Monoclinic K2MgZrSe3S from first principles

K2MgZrSe3S was modelled from K2MgZrS4 (P2/m) by replacing 75% of the S by Se in an ordered pattern.

r2SCAN: meta-GGA DFT (VASP), gave the structure
G0W0@r2SCAN: many-body GW (VASP), at the r2SCAN geometry
PBEsol: plane-wave DFT (VASP), relaxed for itself

Computing times, on virtual CPUs of a shared Intel Xeon server
Method | k-points | One run
r2SCAN (VASP) | 4×7×4 | not given
PBEsol (VASP) | 4×7×4 | not given
SCAN (GPAW) | 4×7×4 | 6.3 min on 4 CPUs
MVS (VASP) | 4×7×4 | not given
PBEsol0 (VASP) | 2×4×2 | not given
HSE06 (VASP) | 2×4×2 | not given
G0W0@r2SCAN (VASP) | 2×4×2 | not given
QSGW (VASP) | 2×3×1 | not given
One run is the wall time to compute the 8-atom cell from scratch, at fixed geometry with those k-points, plus any analysis of its bands, orbitals and charges, which differs between methods.

The G0W0@r2SCAN gap is rough, as its basis and k-mesh aren't fully converged. The formation energy's elemental references include the S8 molecule.

Property | Method and value
Band gap (eV) | r2SCAN gives 1.28, G0W0@r2SCAN gives 2.26, PBEsol gives 0.88
Formation energy (eV/atom) | r2SCAN gives −1.597, PBEsol gives −1.365
Volume per atom (Å³) | r2SCAN gives 25.45, PBEsol gives 24.83
Bulk modulus (GPa) | r2SCAN gives 44, PBEsol gives 43
Harmonic-mean electron mass (m_e) | r2SCAN gives 0.609, PBEsol gives 0.527

In r2SCAN the gap is direct; the valence edge is mainly Se p; the conduction edge is mainly Zr d. QSGW tends to overestimate gaps. The self-consistent QSGW in the program VASP gives a band gap of 2.45 eV.

At 0 K, PBEsol finds no imaginary vibration at the zone centre.

The crystal is monoclinic (Pm). Its primitive cell in POSCAR format:
K2MgZrSe3S
1.0
6.9068 0 0.0042
0 3.9445 0
-2.3221 0 7.4731
Mg Se S K Zr
1 3 1 2 1
Direct
0.001 0.5 0.4954
0.234 0 0.6911
0.7613 0 0.3019
0.7261 0.5 0.6998
0.2829 0.5 0.3092
0.0071 0 0.0079
0.4943 0.5 0
0.4934 0 0.4946